Monoclinic ScAlSe2O6F2 from first principles

This crystal was derived from ScSeO3F (P21/m) by replacing 50% of the Sc by Lu in an ordered pattern, then replacing Lu by Al.

We optimised the atoms and lattice with plane-wave r2SCAN in our DFT code, keeping the symmetry. We then ran the hybrid HSE06 (our DFT code) on the result. For comparison we relaxed it with PBEsol (our DFT code).

Computing times, on virtual CPUs of a shared AMD EPYC server
Method | k-points | One run
r2SCAN (our DFT code) | 6×4×4 | 52 s on 1 CPU
PBEsol (our DFT code) | 6×4×4 | 29 s on 1 CPU
r2SCAN+D3(BJ)-ATM (our DFT code) | 6×4×4 | 45 s on 1 CPU
OFR2 (VASP) | 6×4×4 | not given
HSE06 (our DFT code) | 4×2×2 | 46 s on 1 CPU
DSH (our DFT code) | 4×2×2 | 62 s on 1 CPU
HSE06+BSE (VASP) | 6×4×4 | not given
One run is the wall time to compute the 12-atom cell from scratch, at fixed geometry with those k-points, plus any analysis of its bands, orbitals and charges, which differs between methods. One run of DSH (our DFT code) leaves out the run for its permittivity. The time of a method with +BSE in its name includes its semilocal bands and screening, but not the run whose gap it borrows.

A machine-learned potential finds that this structure, once disturbed, distorts and gains at least 54 meV per atom.

data_ScAlSe2O6F2
_symmetry_space_group_name_H-M 'Pm'
_symmetry_Int_Tables_number 6
_cell_length_a 3.925
_cell_length_b 6.398
_cell_length_c 6.247
_cell_angle_alpha 90
_cell_angle_beta 91.26
_cell_angle_gamma 90
loop_
_atom_site_label
_atom_site_fract_x
_atom_site_fract_y
_atom_site_fract_z
O1 0.0862 0.5 0.4413
O2 0.9018 0 0.5423
O3 0.0161 0.1913 0.1752
O4 0.9913 0.3205 0.8259
F1 0.5256 0.5 0.1212
F2 0.4663 0 0.88
Al1 0.0407 0.5 0.1349
Sc1 0.9635 0 0.8807
Se1 0.8213 0.5 0.6512
Se2 0.1796 0 0.3462

At 0 K, r2SCAN finds it unstable, with imaginary vibration at the zone centre (down to 78i cm⁻¹).

Property | Method and value
Band gap (eV) | r2SCAN gives 4.10, HSE06 gives 5.18, PBEsol gives 3.51
Formation energy (eV/atom) | r2SCAN gives −2.215, PBEsol gives −2.109
Volume per atom (Å³) | r2SCAN gives 13.07, PBEsol gives 13.03
Mean static permittivity | PBEsol gives 13.7
Harmonic-mean electron mass (m_e) | r2SCAN gives 1.598, PBEsol gives 1.601

In r2SCAN the gap is indirect; the valence edge is mainly O p; the conduction edge is mainly Se p and O p. The hybrid DSH in our DFT code disagrees on the band gap, giving 6.92 eV. Excitons were added by the Bethe-Salpeter equation (HSE06+BSE, in VASP), on r2SCAN bands moved rigidly to the gap of HSE06. In tests, such excitons' binding energies lay 10 to 90% above those of published calculations. The ions are held still. In a polar crystal their screening weakens the real binding, at times severalfold if it is well under 1 eV. The equation's k-mesh and limited bands can put its refractive index 5% off, or 10% near the absorption edge. HSE06's gap is often 1 to 3 eV too narrow in a wide-gap crystal, and about 1 eV in a thin film, which puts the excitons too low by as much, and an index up to 15% too high. In HSE06+BSE, the lowest direct exciton's binding energy is 1.29 eV, the lowest bright exciton's energy is 3.99 eV and the mean refractive index at 589 nm is 1.90. The binding energy counts from the smallest direct gap, and that exciton is bright.